ScZrRh2 (Fm-3m)

This crystal was modelled from ScZrRu2 (Fm-3m) by replacing Ru by Rh.

Structure relaxed by PBEsol in our DFT code. Relaxed separately: the machine-learned potential SevenNet-l3i5.

Computing times, on virtual CPUs of a shared AMD EPYC server
Method | k-points | One run
PBEsol (our DFT code) | 11×11×11 | 14 s on 1 CPU
r2SCAN (our DFT code) | 11×11×11 | 20 s on 1 CPU
HSE06 (our DFT code) | 9×9×9 | 28 s on 4 CPUs
SevenNet-l3i5 | n/a | under 1 s on 1 CPU
One run is the wall time to compute the 4-atom cell from scratch, at fixed geometry with those k-points, plus any analysis of its bands, orbitals and charges, which differs between methods.

PBEsol: This metal's shear constants change too much with the k-mesh or smearing to give. The plasma energy is the unscreened one, from the bands' slopes on the Fermi surface, which was sampled on a fine grid of its own, and not on the k-mesh. It is not the plasmon's energy, which is shifted by transitions between bands. Among metals that have been measured, Drude fits to optical data mostly come within 10% of such values for simple and noble metals. They are up to about 40% lower for transition metals and their compounds, and lower still for strongly correlated ones. The product ρλ of resistivity and mean free path follows from the Fermi surface alone, which was sampled on a fine grid of its own, and not on the k-mesh. It assumes one mean free path λ for all electrons, and gives neither ρ nor λ by itself. The smaller it is, the less resistivity a thin film's or wire's surfaces add. As a guide to real films it is rough: among metals that have been measured, fits to resistivity against thickness match it for some, and are larger for most, at times tenfold.

The crystal is cubic (Fm-3m). Its primitive cell in JSON:
{"lattice_angstrom": [[0.0, 3.2233, 3.2233], [3.2233, 0.0, 3.2233], [3.2233, 3.2233, 0.0]], "species": ["Sc", "Zr", "Rh", "Rh"], "fractional": [[0.0, 0.0, 0.0], [0.5, 0.5, 0.5], [0.25, 0.25, 0.25], [0.75, 0.75, 0.75]]}

At 0 K, SG4 in the program VASP finds no imaginary vibration at the zone centre.

Method | Formation energy (eV/atom) | Volume per atom (Å³) | Drude plasma energy (mean over directions), in eV | Resistivity times mean free path, ρλ (mean over directions), in 10⁻¹⁶ Ω m²
PBEsol | −0.879 | 16.74 | 5.53 | 8.43
SevenNet-l3i5 | −0.918 | 17.56 | n/a | n/a

It has no band gap in PBEsol, and the states at the Fermi level are mainly Rh d and Zr d. It has none in HSE06 either.